Computed properties of SrTeH2F4 (P-1)

This crystal was modelled from SrTeF6 (C2/m) by replacing 33.3% of the F by H in an ordered pattern.

How was it computed?
We optimised the atoms and lattice with plane-wave PBEsol in GPAW, keeping the symmetry. We then ran the hybrid HSE06 (VASP) and TASK (VASP) on the result. For comparison we relaxed it with r2SCAN (GPAW).

Computing times, on virtual CPUs of a shared Intel Xeon server
Method | k-points | One run
PBEsol (GPAW) | 5×5×5 | 3 min on 2 CPUs
r2SCAN (GPAW) | 5×5×5 | 3.9 min on 8 CPUs
TASK (VASP) | 5×5×5 | not given
HSE06 (VASP) | 3×3×3 | not given
DD-r2SCANH (VASP) | 3×3×3 | not given
One run is the wall time to compute the 8-atom cell from scratch, at fixed geometry with those k-points, plus any analysis of its bands, orbitals and charges, which differs between methods. One run of DD-r2SCANH (VASP) leaves out the run for its permittivity.

A machine-learned potential finds that this structure, once disturbed, distorts and gains at least 181 meV per atom. Spin-orbit coupling is left out of the properties listed below, though the crystal holds Te. TASK is a meta-GGA for band gaps, whose exchange depends strongly on the kinetic energy density, with LDA correlation.

Where are the atoms?
The crystal is triclinic (P-1). Its primitive cell in extended XYZ format, in Å:
8
Lattice="5.4264 -3.151 -0.349 5.412 3.1239 -0.3267 -3.2855 0.0262 5.3211" pbc="T T T"
F 1.89 -0.012 1.457
F 5.663 0.012 3.189
F 4.394 -1.475 0.998
F 3.159 1.474 3.647
H 3.186 -1.41 3.62
H 4.366 1.41 1.025
Sr 0 0 0
Te 3.776 0 2.323

Sr has 4 F at 2.39 and 2 H at 2.42 Å; Te has 4 F at 2.08 and 2 H at 2.01 Å.

What is known of its stability?
At 0 K, PBEsol finds it unstable, with imaginary vibration at the zone centre (down to 217i cm⁻¹). The machine-learned potential SevenNet-0 relaxes the crystal into a higher symmetry, or very nearly so.

What does the calculation predict?
Band gap (eV): PBEsol gives 1.82, HSE06 gives 2.74, r2SCAN gives 2.15, TASK gives 3.21
Formation energy (eV/atom): PBEsol gives −1.698, r2SCAN gives −1.770
Volume per atom (Å³): PBEsol gives 21.75, r2SCAN gives 22.02

In PBEsol the gap is indirect; the valence edge is mainly H s, Te s and F p; the conduction edge is mainly Te p. Local-orbital LDA in the program SIESTA has no result, as its relaxation didn't settle in 14 steps.